Relaxed structures: Sb4Se3

Biaxial strain was applied to Sb4Se3 in the (0001) plane. Positive strain is tensile. The atoms and the rest of the lattice relaxed, so that the only stress is the imposed one.

Sb4Se3 (R-3m), relaxed in rev-vdW-DF2 (VASP):
{"group": "R-3m", "cell": {"a": 4.166, "c": 39.441}, "sites": [["Sb", "6c", 0, 0, 0.1461], ["Sb", "6c", 0, 0, 0.2872], ["Se", "3a", 0, 0, 0], ["Se", "6c", 0, 0, 0.418]]}

Sb4Se3 (R-3m), relaxed in HSE06+D3(BJ) (VASP):
{"group": "R-3m", "cell": {"a": 4.065, "c": 38.588}, "sites": [["Sb", "6c", 0, 0, 0.146], ["Sb", "6c", 0, 0, 0.2872], ["Se", "3a", 0, 0, 0], ["Se", "6c", 0, 0, 0.4181]]}

Sb4Se3 (R-3m), -3% biaxial strain in the (0001) plane, relaxed in rev-vdW-DF2 (VASP):
{"group": "R-3m", "cell": {"a": 4.041, "c": 41.074}, "sites": [["Sb", "6c", 0, 0, 0.1463], ["Sb", "6c", 0, 0, 0.2877], ["Se", "3a", 0, 0, 0], ["Se", "6c", 0, 0, 0.4175]]}

Sb4Se3 (R-3m), -3% biaxial strain in the (0001) plane, relaxed in r2SCAN+D3(BJ) (VASP):
{"group": "R-3m", "cell": {"a": 3.993, "c": 42.665}, "sites": [["Sb", "6c", 0, 0, 0.1473], ["Sb", "6c", 0, 0, 0.2895], ["Se", "3a", 0, 0, 0], ["Se", "6c", 0, 0, 0.4138]]}

Sb4Se3 (R-3m), -3% biaxial strain in the (0001) plane, relaxed in HSE06+D3(BJ) (VASP):
{"group": "R-3m", "cell": {"a": 3.943, "c": 40.123}, "sites": [["Sb", "6c", 0, 0, 0.1462], ["Sb", "6c", 0, 0, 0.2875], ["Se", "3a", 0, 0, 0], ["Se", "6c", 0, 0, 0.4179]]}

Sb4Se3 (R-3m), -1.5% biaxial strain in the (0001) plane, relaxed in rev-vdW-DF2 (VASP):
{"group": "R-3m", "cell": {"a": 4.104, "c": 40.233}, "sites": [["Sb", "6c", 0, 0, 0.1462], ["Sb", "6c", 0, 0, 0.2874], ["Se", "3a", 0, 0, 0], ["Se", "6c", 0, 0, 0.4178]]}

Sb4Se3 (R-3m), -1.5% biaxial strain in the (0001) plane, relaxed in r2SCAN+D3(BJ) (VASP):
{"group": "R-3m", "cell": {"a": 4.055, "c": 41.496}, "sites": [["Sb", "6c", 0, 0, 0.1471], ["Sb", "6c", 0, 0, 0.2889], ["Se", "3a", 0, 0, 0], ["Se", "6c", 0, 0, 0.4147]]}

Sb4Se3 (R-3m), -1.5% biaxial strain in the (0001) plane, relaxed in HSE06+D3(BJ) (VASP):
{"group": "R-3m", "cell": {"a": 4.004, "c": 39.32}, "sites": [["Sb", "6c", 0, 0, 0.1461], ["Sb", "6c", 0, 0, 0.2873], ["Se", "3a", 0, 0, 0], ["Se", "6c", 0, 0, 0.4181]]}

Sb4Se3 (R-3m), +1.5% biaxial strain in the (0001) plane, relaxed in rev-vdW-DF2 (VASP):
{"group": "R-3m", "cell": {"a": 4.229, "c": 38.695}, "sites": [["Sb", "6c", 0, 0, 0.1461], ["Sb", "6c", 0, 0, 0.2871], ["Se", "3a", 0, 0, 0], ["Se", "6c", 0, 0, 0.4181]]}

Sb4Se3 (R-3m), +1.5% biaxial strain in the (0001) plane, relaxed in r2SCAN+D3(BJ) (VASP):
{"group": "R-3m", "cell": {"a": 4.179, "c": 39.536}, "sites": [["Sb", "6c", 0, 0, 0.1468], ["Sb", "6c", 0, 0, 0.2881], ["Se", "3a", 0, 0, 0], ["Se", "6c", 0, 0, 0.4159]]}

Sb4Se3 (R-3m), +1.5% biaxial strain in the (0001) plane, relaxed in HSE06+D3(BJ) (VASP):
{"group": "R-3m", "cell": {"a": 4.126, "c": 37.87}, "sites": [["Sb", "6c", 0, 0, 0.146], ["Sb", "6c", 0, 0, 0.2872], ["Se", "3a", 0, 0, 0], ["Se", "6c", 0, 0, 0.4181]]}

Sb4Se3 (R-3m), +3% biaxial strain in the (0001) plane, relaxed in rev-vdW-DF2 (VASP):
{"group": "R-3m", "cell": {"a": 4.291, "c": 37.995}, "sites": [["Sb", "6c", 0, 0, 0.1461], ["Sb", "6c", 0, 0, 0.287], ["Se", "3a", 0, 0, 0], ["Se", "6c", 0, 0, 0.418]]}

Sb4Se3 (R-3m), +3% biaxial strain in the (0001) plane, relaxed in r2SCAN+D3(BJ) (VASP):
{"group": "R-3m", "cell": {"a": 4.24, "c": 38.693}, "sites": [["Sb", "6c", 0, 0, 0.1467], ["Sb", "6c", 0, 0, 0.2879], ["Se", "3a", 0, 0, 0], ["Se", "6c", 0, 0, 0.4161]]}

Sb4Se3 (R-3m), +3% biaxial strain in the (0001) plane, relaxed in HSE06+D3(BJ) (VASP):
{"group": "R-3m", "cell": {"a": 4.187, "c": 37.181}, "sites": [["Sb", "6c", 0, 0, 0.146], ["Sb", "6c", 0, 0, 0.2871], ["Se", "3a", 0, 0, 0], ["Se", "6c", 0, 0, 0.418]]}

Sb4Se3 (R-3m), +3% biaxial strain in the (0001) plane, other dimensions held, relaxed in rev-vdW-DF2 (VASP):
{"group": "R-3m", "cell": {"a": 4.291, "c": 39.443}, "sites": [["Sb", "6c", 0, 0, 0.1467], ["Sb", "6c", 0, 0, 0.2879], ["Se", "3a", 0, 0, 0], ["Se", "6c", 0, 0, 0.4162]]}

Sb4Se3 (R-3m), +3% biaxial strain in the (0001) plane, other dimensions held, relaxed in r2SCAN+D3(BJ) (VASP):
{"group": "R-3m", "cell": {"a": 4.24, "c": 40.443}, "sites": [["Sb", "6c", 0, 0, 0.1474], ["Sb", "6c", 0, 0, 0.2891], ["Se", "3a", 0, 0, 0], ["Se", "6c", 0, 0, 0.4136]]}

Sb4Se3 (R-3m), +3% biaxial strain in the (0001) plane, other dimensions held, relaxed in HSE06+D3(BJ) (VASP):
{"group": "R-3m", "cell": {"a": 4.187, "c": 38.575}, "sites": [["Sb", "6c", 0, 0, 0.1465], ["Sb", "6c", 0, 0, 0.2879], ["Se", "3a", 0, 0, 0], ["Se", "6c", 0, 0, 0.4163]]}
